Relaxed structures: Ga6Te4SeS

Sheets with different numbers of layers were taken from layered Ga6Te4SeS, stacked as in the bulk. Each sheet stands free in vacuum, and its atoms and in-plane lattice relaxed.

Ga6Te4SeS (Cm), relaxed in r2SCAN+D3(BJ):
{"group": "Cm", "cell": {"a": 17.235, "b": 3.967, "c": 10.341, "beta": 106.79}, "sites": [["Ga", "2a", 0.0566, 0.5, 0.0995], ["Ga", "2a", 0.1404, 0, 0.4078], ["Ga", "2a", 0.2448, 0, 0.2941], ["Ga", "2a", 0.2589, 0.5, 0.6947], ["Ga", "2a", 0.3644, 0.5, 0.5839], ["Ga", "2a", 0.4252, 0, 0.9305], ["S", "2a", 0.0605, 0.5, 0.3265], ["Se", "2a", 0.337, 0.5, 0.9353], ["Te", "2a", 0.1459, 0, 0.0441], ["Te", "2a", 0.1544, 0, 0.6675], ["Te", "2a", 0.3492, 0.5, 0.3218], ["Te", "2a", 0.4626, 0, 0.6944]]}

Ga6Te4SeS (Cm), relaxed in rVV10:
{"group": "Cm", "cell": {"a": 17.083, "b": 4.069, "c": 10.337, "beta": 104.27}, "sites": [["Ga", "2a", 0.0565, 0.5, 0.0997], ["Ga", "2a", 0.1385, 0, 0.4092], ["Ga", "2a", 0.2468, 0, 0.2888], ["Ga", "2a", 0.2577, 0.5, 0.6986], ["Ga", "2a", 0.3671, 0.5, 0.5816], ["Ga", "2a", 0.4241, 0, 0.933], ["S", "2a", 0.0572, 0.5, 0.3301], ["Se", "2a", 0.3333, 0.5, 0.9415], ["Te", "2a", 0.1484, 0, 0.039], ["Te", "2a", 0.1513, 0, 0.6733], ["Te", "2a", 0.3535, 0.5, 0.3148], ["Te", "2a", 0.4655, 0, 0.6904]]}

Ga6Te4SeS (Cm), relaxed in r2SCAN+D4:
{"group": "Cm", "cell": {"a": 17.307, "b": 3.97, "c": 10.375, "beta": 107.05}, "sites": [["Ga", "2a", 0.0567, 0.5, 0.0994], ["Ga", "2a", 0.1405, 0, 0.4075], ["Ga", "2a", 0.2444, 0, 0.2946], ["Ga", "2a", 0.2591, 0.5, 0.6944], ["Ga", "2a", 0.3642, 0.5, 0.5843], ["Ga", "2a", 0.4255, 0, 0.9303], ["S", "2a", 0.0608, 0.5, 0.3259], ["Se", "2a", 0.3375, 0.5, 0.9347], ["Te", "2a", 0.1456, 0, 0.0445], ["Te", "2a", 0.1548, 0, 0.6669], ["Te", "2a", 0.3485, 0.5, 0.3227], ["Te", "2a", 0.4624, 0, 0.6947]]}

A sheet of Ga6Te4SeS (Cm), 1 layer, relaxed in r2SCAN+D3(BJ):
12
Lattice="11.5288 -0.0029 0 -0.6809 3.9062 0 0 0 18.5913" pbc="T T F"
Te 4.822 2.853 6.587
Te 1.526 0.266 7.496
Te 8.74 1.523 7.592
Ga 4.1 0.715 7.947
Ga 6.816 3.201 8.295
Ga 0.832 2.157 9.247
Ga 10.074 1.756 9.933
Ga 4.023 0.701 10.361
Ga 6.698 3.18 10.714
S 2.433 2.436 10.916
Se 9.05 3.59 11.299
Te 5.974 1.041 12.101

A sheet of Ga6Te4SeS (Cm), 1 layer, relaxed in rVV10:
12
Lattice="11.7406 -0.0076 0 -0.695 3.987 0 0 0 18.5913" pbc="T T F"
Te 4.907 2.909 6.541
Te 1.527 0.266 7.447
Te 8.921 1.555 7.55
Ga 4.152 0.724 7.913
Ga 6.961 3.267 8.267
Ga 0.846 2.202 9.243
Ga 10.265 1.789 9.958
Ga 4.091 0.713 10.377
Ga 6.83 3.245 10.736
S 2.467 2.484 10.948
Se 9.223 3.662 11.363
Te 6.084 1.06 12.145

A sheet of Ga6Te4SeS (Cm), 2 layers, relaxed in r2SCAN+D3(BJ):
24
Lattice="11.5409 -0.003 0 -0.6816 3.9106 0 0 0 25.9215" pbc="T T F"
Te 4.808 2.853 6.495
Te 1.499 0.261 7.426
Te 8.752 1.526 7.506
Ga 4.079 0.711 7.851
Ga 6.82 3.203 8.187
Ga 0.815 2.157 9.179
Ga 10.069 1.755 9.861
Ga 4.011 0.699 10.262
Ga 6.688 3.18 10.599
S 2.428 2.438 10.836
Se 9.032 3.589 11.221
Te 5.97 1.041 11.971
Te 0.991 0.173 13.978
Te 8.552 1.491 14.916
Te 4.188 2.745 15.057
Ga 11.13 1.94 15.339
Ga 2.94 0.513 15.732
Ga 7.842 3.382 16.665
Ga 5.554 2.983 17.372
Ga 11.048 1.926 17.757
Ga 2.85 0.497 18.151
S 9.458 3.663 18.317
Se 5.206 0.907 18.733
Te 1.437 2.265 19.526

A sheet of Ga6Te4SeS (Cm), 2 layers, relaxed in rVV10:
24
Lattice="11.788 -0.0065 0 -0.6974 4.001 0 0 0 25.9215" pbc="T T F"
Te 4.912 2.918 6.534
Te 1.513 0.264 7.463
Te 8.974 1.564 7.535
Ga 4.147 0.723 7.898
Ga 7.002 3.282 8.225
Ga 0.839 2.208 9.259
Ga 10.299 1.795 9.961
Ga 4.092 0.713 10.359
Ga 6.853 3.256 10.686
S 2.474 2.492 10.958
Se 9.241 3.672 11.36
Te 6.112 1.065 12.077
Te 1.003 0.175 13.843
Te 8.715 1.519 14.798
Te 4.268 2.805 14.946
Ga 11.349 1.978 15.223
Ga 2.999 0.523 15.633
Ga 8.003 3.456 16.588
Ga 5.669 3.049 17.317
Ga 11.273 1.965 17.694
Ga 2.911 0.507 18.105
S 9.648 3.743 18.268
Se 5.315 0.926 18.716
Te 1.458 2.315 19.496

A sheet of Ga6Te4SeS (Cm), 2 layers, relaxed in r2SCAN+D4:
24
Lattice="11.5493 -0.0025 0 -0.682 3.9124 0 0 0 25.9215" pbc="T T F"
Te 4.811 2.854 6.489
Te 1.501 0.262 7.42
Te 8.756 1.526 7.497
Ga 4.082 0.711 7.846
Ga 6.824 3.205 8.179
Ga 0.815 2.158 9.172
Ga 10.076 1.756 9.852
Ga 4.013 0.699 10.257
Ga 6.693 3.182 10.592
S 2.429 2.439 10.829
Se 9.038 3.591 11.212
Te 5.975 1.041 11.964
Te 0.991 0.173 13.987
Te 8.559 1.492 14.926
Te 4.193 2.746 15.063
Ga 11.138 1.942 15.348
Ga 2.945 0.513 15.737
Ga 7.849 3.384 16.674
Ga 5.559 2.985 17.378
Ga 11.056 1.927 17.766
Ga 2.852 0.497 18.156
S 9.466 3.666 18.325
Se 5.209 0.908 18.739
Te 1.44 2.267 19.532
